Relaxed structures: Na2PdBr6

In Na2PdBr6, every Na atom was replaced by Li, K or Rb. Each began in the structure of Na2PdBr6, and the atoms and the lattice relaxed within its symmetry.

Na2PdBr6 (R-3), relaxed in rev-vdW-DF2 (VASP):
{"group": "R-3", "cell": {"a": 7.065, "c": 17.046}, "sites": [["Br", "18f", 0.0225, 0.6173, 0.7521], ["Na", "6c", 0, 0, 0.3037], ["Pd", "3a", 0, 0, 0]]}

Na2PdBr6 (R-3), relaxed in LDA (GPAW):
{"group": "R-3", "cell": {"a": 6.916, "c": 16.268}, "sites": [["Br", "18f", 0.0198, 0.6135, 0.7542], ["Na", "6c", 0, 0, 0.301], ["Pd", "3a", 0, 0, 0]]}

Na2PdBr6 (R-3), relaxed in r2SCAN+D3(BJ) (GPAW):
{"group": "R-3", "cell": {"a": 7.016, "c": 17.19}, "sites": [["Br", "18f", 0.0223, 0.618, 0.7511], ["Na", "6c", 0, 0, 0.3054], ["Pd", "3a", 0, 0, 0]]}

Li2PdBr6 (R-3), relaxed in LDA (GPAW):
{"group": "R-3", "cell": {"a": 6.396, "c": 17.234}, "sites": [["Br", "18f", 0.0135, 0.6519, 0.7499], ["Li", "6c", 0, 0, 0.3282], ["Pd", "3a", 0, 0, 0]]}

Li2PdBr6 (R-3), relaxed in BEEF-vdW (VASP):
{"group": "R-3", "cell": {"a": 6.665, "c": 19.423}, "sites": [["Br", "18f", 0.0027, 0.3119, 0.0755], ["Li", "6c", 0, 0, 0.3332], ["Pd", "3a", 0, 0, 0]]}

Li2PdBr6 (R-3), relaxed in r2SCAN+D3(BJ) (GPAW):
{"group": "R-3", "cell": {"a": 6.525, "c": 18.051}, "sites": [["Br", "18f", 0.0087, 0.6939, 0.0806], ["Li", "6c", 0, 0, 0.3303], ["Pd", "3a", 0, 0, 0]]}

Li2PdBr6 (R-3), relaxed in HSE06+D3(BJ) (VASP):
{"group": "R-3", "cell": {"a": 6.414, "c": 17.768}, "sites": [["Br", "18f", 0.0076, 0.6922, 0.0808], ["Li", "6c", 0, 0, 0.3307], ["Pd", "3a", 0, 0, 0]]}

K2PdBr6 (R-3), relaxed in rev-vdW-DF2 (VASP):
{"group": "R-3", "cell": {"a": 7.286, "c": 17.377}, "sites": [["Br", "18f", 0.0119, 0.5456, 0.749], ["K", "6c", 0, 0, 0.2519], ["Pd", "3a", 0, 0, 0]]}

K2PdBr6 (R-3), relaxed in BEEF-vdW (VASP):
{"group": "R-3", "cell": {"a": 7.601, "c": 17.987}, "sites": [["Br", "18f", 0.0222, 0.5565, 0.7473], ["K", "6c", 0, 0, 0.2524], ["Pd", "3a", 0, 0, 0]]}

K2PdBr6 (R-3), relaxed in r2SCAN+D3(BJ) (GPAW):
{"group": "R-3", "cell": {"a": 7.258, "c": 17.367}, "sites": [["Br", "18f", 0.0121, 0.5446, 0.7487], ["K", "6c", 0, 0, 0.2517], ["Pd", "3a", 0, 0, 0]]}

K2PdBr6 (R-3), relaxed in HSE06+D3(BJ) (VASP):
{"group": "R-3", "cell": {"a": 7.175, "c": 17.296}, "sites": [["Br", "18f", 0.012, 0.5396, 0.7482], ["K", "6c", 0, 0, 0.2513], ["Pd", "3a", 0, 0, 0]]}

Rb2PdBr6 (Fm-3m), relaxed in rev-vdW-DF2 (VASP):
{"group": "Fm-3m", "cell": {"a": 10.345}, "sites": [["Br", "24e", 0, 0, 0.2416], ["Pd", "4a", 0, 0, 0], ["Rb", "8c", 0.25, 0.25, 0.25]]}

Rb2PdBr6 (Fm-3m), relaxed in BEEF-vdW (VASP):
{"group": "Fm-3m", "cell": {"a": 10.82}, "sites": [["Br", "24e", 0, 0, 0.2343], ["Pd", "4a", 0, 0, 0], ["Rb", "8c", 0.25, 0.25, 0.25]]}

Rb2PdBr6 (Fm-3m), relaxed in r2SCAN+D3(BJ) (GPAW):
{"group": "Fm-3m", "cell": {"a": 10.342}, "sites": [["Br", "24e", 0, 0, 0.2407], ["Pd", "4a", 0, 0, 0], ["Rb", "8c", 0.25, 0.25, 0.25]]}

Rb2PdBr6 (Fm-3m), relaxed in HSE06+D3(BJ) (VASP):
{"group": "Fm-3m", "cell": {"a": 10.228}, "sites": [["Br", "24e", 0, 0, 0.2405], ["Pd", "4a", 0, 0, 0], ["Rb", "8c", 0.25, 0.25, 0.25]]}
